Relaxed structures: Ca2ZnNAs

Films of Ca2ZnNAs with (010) faces were cut to different thicknesses. Each has the bulk's composition, and bare surfaces. Indices refer to the conventional cell of the ordered crystal (P21/m). The in-plane lattice was held at the bulk's, and all atoms relaxed.

The (010) surface of Ca2ZnNAs (P21/m), 3.8 Å film, relaxed in HSE06 (VASP):
10
Lattice="8.0095 -0.0064 0 -2.0081 6.4301 0 0 0 14.911" pbc="T T F"
Ca 3.137 0.461 6.207
As 1.231 4.039 6.687
Zn 3.757 4.132 6.745
Ca 7.458 1.425 7.048
N 4.49 5.824 7.234
N 1.511 0.599 7.677
Ca -1.457 4.999 7.863
Zn 2.244 2.292 8.166
As 4.77 2.385 8.224
Ca 2.865 5.962 8.704

The (010) surface of Ca2ZnNAs (P21/m), 3.8 Å film, relaxed in PBEsol (Quantum ESPRESSO):
10
Lattice="7.8965 -0.0002 0 -1.9749 6.3339 0 0 0 14.911" pbc="T T F"
Ca 3.134 0.492 6.212
As 1.203 3.973 6.639
Zn 3.702 4.053 6.75
Ca 7.361 1.423 7.054
N 4.408 5.753 7.222
N 1.513 0.581 7.689
Ca -1.439 4.911 7.857
Zn 2.219 2.281 8.161
As 4.719 2.361 8.272
Ca 2.787 5.841 8.699

The (010) surface of Ca2ZnNAs (P21/m), 3.8 Å film, relaxed in r2SCAN (VASP):
10
Lattice="8.0094 -0.0037 0 -2.0059 6.3816 0 0 0 14.911" pbc="T T F"
Ca 3.166 0.482 6.203
As 1.237 4.001 6.655
Zn 3.752 4.087 6.753
Ca 7.467 1.434 7.06
N 4.473 5.788 7.214
N 1.531 0.59 7.697
Ca -1.463 4.944 7.851
Zn 2.252 2.291 8.158
As 4.766 2.377 8.256
Ca 2.838 5.896 8.708

The (010) surface of Ca2ZnNAs (P21/m), 5.7 Å film, relaxed in HSE06 (VASP):
15
Lattice="8.0095 -0.0064 0 -2.0081 6.4301 0 0 0 16.822" pbc="T T F"
Zn 3.798 4.411 5.86
As 1.491 3.773 6.085
Ca 2.864 0.903 6.679
Ca 7.421 1.239 6.678
N 5.004 5.516 6.688
N 1.291 0.883 8.411
As 5 1.953 8.411
Zn 1.596 2.885 8.411
Ca -1.523 4.927 8.411
Ca 3.399 5.403 8.411
Ca 2.864 0.903 10.143
Ca 7.421 1.239 10.144
N 5.004 5.516 10.134
As 1.491 3.773 10.736
Zn 3.798 4.411 10.962

The (010) surface of Ca2ZnNAs (P21/m), 5.7 Å film, relaxed in PBEsol (Quantum ESPRESSO):
15
Lattice="7.8965 -0.0002 0 -1.9749 6.3339 0 0 0 16.822" pbc="T T F"
Zn 3.76 4.31 5.918
As 1.454 3.722 6.104
Ca 2.818 0.875 6.676
Ca 7.319 1.254 6.692
N 4.946 5.448 6.712
N 1.272 0.856 8.411
As 4.897 1.971 8.411
Zn 1.598 2.84 8.411
Ca -1.465 4.851 8.411
Ca 3.34 5.332 8.411
Ca 2.818 0.875 10.146
Ca 7.319 1.254 10.13
N 4.946 5.448 10.11
As 1.454 3.722 10.718
Zn 3.76 4.31 10.904

The (010) surface of Ca2ZnNAs (P21/m), 5.7 Å film, relaxed in r2SCAN (VASP):
15
Lattice="8.0094 -0.0037 0 -2.0059 6.3816 0 0 0 16.822" pbc="T T F"
Zn 3.772 4.409 5.846
As 1.482 3.778 6.109
Ca 2.878 0.895 6.673
Ca 7.42 1.243 6.669
N 5.021 5.455 6.676
N 1.282 0.875 8.411
As 5.016 1.918 8.411
Zn 1.576 2.859 8.411
Ca -1.496 4.87 8.411
Ca 3.41 5.315 8.411
Ca 2.878 0.895 10.149
N 5.021 5.455 10.146
Ca 7.42 1.243 10.153
As 1.482 3.778 10.713
Zn 3.772 4.409 10.976

The (010) surface of Ca2ZnNAs (P21/m), 7.6 Å film, relaxed in HSE06 (VASP):
20
Lattice="8.0095 -0.0064 0 -2.0081 6.4301 0 0 0 18.7329" pbc="T T F"
Zn 3.488 4.705 5.949
As 1.249 3.958 5.992
Ca 2.769 1.164 6.63
Ca 7.28 1.379 6.693
N 4.778 5.667 6.807
N 1.126 1.05 8.237
Ca -1.492 5.129 8.221
Zn 1.258 3.037 8.319
As 4.98 2.077 8.397
Ca 3.346 5.471 8.673
Ca 2.655 0.953 10.06
As 1.021 4.346 10.336
Zn 4.743 3.387 10.414
Ca 7.494 1.295 10.512
N 4.876 5.373 10.496
N 1.224 0.757 11.926
Ca -1.278 5.045 12.04
Ca 3.233 5.26 12.103
As 4.752 2.466 12.741
Zn 2.513 1.719 12.784

The (010) surface of Ca2ZnNAs (P21/m), 7.6 Å film, relaxed in PBEsol (Quantum ESPRESSO):
20
Lattice="7.8965 -0.0002 0 -1.9749 6.3339 0 0 0 18.7329" pbc="T T F"
As 1.178 3.948 6.034
Zn 3.415 4.641 6.001
Ca 2.743 1.115 6.635
Ca 7.178 1.379 6.703
N 4.721 5.586 6.834
N 1.116 1.021 8.232
Ca -1.444 5.032 8.227
Zn 1.254 2.989 8.321
As 4.9 2.072 8.384
Ca 3.296 5.375 8.688
Ca 2.626 0.959 10.045
As 1.022 4.262 10.349
Zn 4.668 3.345 10.412
Ca 7.366 1.302 10.506
N 4.806 5.313 10.501
N 1.201 0.748 11.899
Ca -1.256 4.955 12.03
Ca 3.179 5.218 12.098
Zn 2.507 1.693 12.732
As 4.744 2.386 12.698

The (010) surface of Ca2ZnNAs (P21/m), 7.6 Å film, relaxed in r2SCAN (VASP):
20
Lattice="8.0094 -0.0037 0 -2.0059 6.3816 0 0 0 18.7329" pbc="T T F"
Zn 3.44 4.724 5.941
As 1.214 3.996 6.032
Ca 2.784 1.176 6.628
Ca 7.273 1.392 6.673
N 4.777 5.619 6.788
N 1.119 1.054 8.233
Ca -1.477 5.081 8.208
Zn 1.226 3.023 8.327
As 4.995 2.058 8.402
Ca 3.345 5.394 8.671
Ca 2.659 0.984 10.062
As 1.009 4.32 10.331
Zn 4.778 3.355 10.406
Ca 7.481 1.297 10.525
N 4.885 5.324 10.5
N 1.226 0.759 11.945
Ca -1.27 4.986 12.06
Ca 3.22 5.201 12.105
As 4.789 2.382 12.701
Zn 2.563 1.654 12.792
